Relaxed structures: ZrNi4As2

Biaxial strain was applied to ZrNi4As2 in the (001) plane. Positive strain is tensile. Indices refer to the conventional cell of the ordered crystal (P42/mnm). The atoms and the rest of the lattice relaxed, so that the only stress is the imposed one.

ZrNi4As2 (P42/mnm), -2% biaxial strain in the (001) plane, relaxed in PBEsol (VASP):
{"group": "P4_2/mnm", "cell": {"a": 6.852, "c": 3.793}, "sites": [["As", "4g", 0.217, 0.783, 0], ["Ni", "8i", 0.094, 0.3477, 0], ["Zr", "2b", 0, 0, 0.5]]}

ZrNi4As2 (P42/mnm), -1% biaxial strain in the (001) plane, relaxed in PBEsol (VASP):
{"group": "P4_2/mnm", "cell": {"a": 6.922, "c": 3.756}, "sites": [["As", "4g", 0.2169, 0.7831, 0], ["Ni", "8i", 0.0924, 0.3464, 0], ["Zr", "2b", 0, 0, 0.5]]}

ZrNi4As2 (P42/mnm), +1% biaxial strain in the (001) plane, relaxed in PBEsol (VASP):
{"group": "P4_2/mnm", "cell": {"a": 7.062, "c": 3.68}, "sites": [["As", "4g", 0.2166, 0.7834, 0], ["Ni", "8i", 0.0889, 0.3436, 0], ["Zr", "2b", 0, 0, 0.5]]}

ZrNi4As2 (P42/mnm), +2% biaxial strain in the (001) plane, relaxed in PBEsol (VASP):
{"group": "P4_2/mnm", "cell": {"a": 7.132, "c": 3.642}, "sites": [["As", "4g", 0.2164, 0.7836, 0], ["Ni", "8i", 0.0873, 0.3422, 0], ["Zr", "2b", 0, 0, 0.5]]}

ZrNi4As2 (P42/mnm), +2% biaxial strain in the (001) plane, other dimensions held, relaxed in PBEsol (VASP):
{"group": "P4_2/mnm", "cell": {"a": 7.132, "c": 3.718}, "sites": [["As", "4g", 0.2171, 0.7829, 0], ["Ni", "8i", 0.0886, 0.3431, 0], ["Zr", "2b", 0, 0, 0.5]]}
